Relaxed structures: Zr6TiBi2

One point defect at a time was put into Zr6TiBi2: Bi vacancy; Zr-on-Bi antisite. The perfect cell has 27 atoms. Its lattice was held, and the atoms relaxed.

Zr6TiBi2 (P31m), relaxed in r2SCAN:
{"group": "P31m", "cell": {"a": 7.838, "c": 3.93}, "sites": [["Bi", "2b", "1/3", "2/3", 0.5002], ["Ti", "1a", 0, 0, 0.9998], ["Zr", "3c", 0, 0.3949, 0.0001], ["Zr", "3c", 0, 0.7597, 0.4999]]}

Zr6TiBi2 (P31m), relaxed in PBEsol:
{"group": "P31m", "cell": {"a": 7.804, "c": 3.821}, "sites": [["Bi", "2b", "1/3", "2/3", 0.5001], ["Ti", "1a", 0, 0, 0.9998], ["Zr", "3c", 0, 0.3944, 0.0001], ["Zr", "3c", 0, 0.7577, 0.4999]]}

A neutral Bi vacancy in Zr6TiBi2 (P31m), 27-atom cell, relaxed in r2SCAN:
{"group": "R3", "cell": {"a": 13.576, "c": 11.79}, "sites": [["Bi", "3a", 0, 0, 0.1684], ["Bi", "3a", 0, 0, 0.8326], ["Bi", "9b", 0.0037, 0.6699, 0.4999], ["Ti", "9b", 0.0079, 0.3366, 0.3337], ["Zr", "9b", 0.0676, 0.2236, 0.4999], ["Zr", "9b", 0.0776, 0.4921, 0.8311], ["Zr", "9b", 0.0781, 0.2547, 0.8359], ["Zr", "9b", 0.1982, 0.7353, 0.9951], ["Zr", "9b", 0.1994, 0.7353, 0.3367], ["Zr", "9b", 0.2018, 0.7394, 0.6674]]}

A neutral Bi vacancy in Zr6TiBi2 (P31m), 27-atom cell, relaxed in PBEsol:
{"group": "R3", "cell": {"a": 13.517, "c": 11.463}, "sites": [["Bi", "3a", 0, 0, 0.1689], ["Bi", "3a", 0, 0, 0.8322], ["Bi", "9b", 0.0002, 0.6636, 0.1665], ["Ti", "9b", 0.0074, 0.3365, 0.3337], ["Zr", "9b", 0.0689, 0.2234, 0.5], ["Zr", "9b", 0.0788, 0.4934, 0.8315], ["Zr", "9b", 0.0794, 0.2538, 0.8354], ["Zr", "9b", 0.1988, 0.7367, 0.9953], ["Zr", "9b", 0.2004, 0.7366, 0.3367], ["Zr", "9b", 0.2022, 0.7395, 0.6672]]}

A neutral Zr-on-Bi antisite in Zr6TiBi2 (P31m), 27-atom cell, relaxed in r2SCAN:
{"group": "R3", "cell": {"a": 13.576, "c": 11.79}, "sites": [["Bi", "3a", 0, 0, 0.1774], ["Bi", "3a", 0, 0, 0.8361], ["Bi", "9b", 0.0063, 0.6704, 0.4992], ["Ti", "9b", 0.0033, 0.3291, 0.6685], ["Zr", "3a", 0, 0, 0.4729], ["Zr", "9b", 0.0724, 0.2378, 0.4949], ["Zr", "9b", 0.0788, 0.2532, 0.84], ["Zr", "9b", 0.0788, 0.4931, 0.8363], ["Zr", "9b", 0.1929, 0.1296, 0.662], ["Zr", "9b", 0.1944, 0.7427, 0.9973], ["Zr", "9b", 0.2002, 0.131, 0.0064]]}

A neutral Zr-on-Bi antisite in Zr6TiBi2 (P31m), 27-atom cell, relaxed in PBEsol:
{"group": "R3", "cell": {"a": 13.517, "c": 11.463}, "sites": [["Bi", "3a", 0, 0, 0.1782], ["Bi", "3a", 0, 0, 0.8348], ["Bi", "9b", 0.0062, 0.6704, 0.4991], ["Ti", "9b", 0.0031, 0.3396, 0.3351], ["Zr", "3a", 0, 0, 0.4743], ["Zr", "9b", 0.0738, 0.239, 0.4954], ["Zr", "9b", 0.0794, 0.252, 0.8392], ["Zr", "9b", 0.0798, 0.4954, 0.8366], ["Zr", "9b", 0.1947, 0.1295, 0.6622], ["Zr", "9b", 0.1956, 0.7441, 0.9973], ["Zr", "9b", 0.1994, 0.1303, 0.006]]}
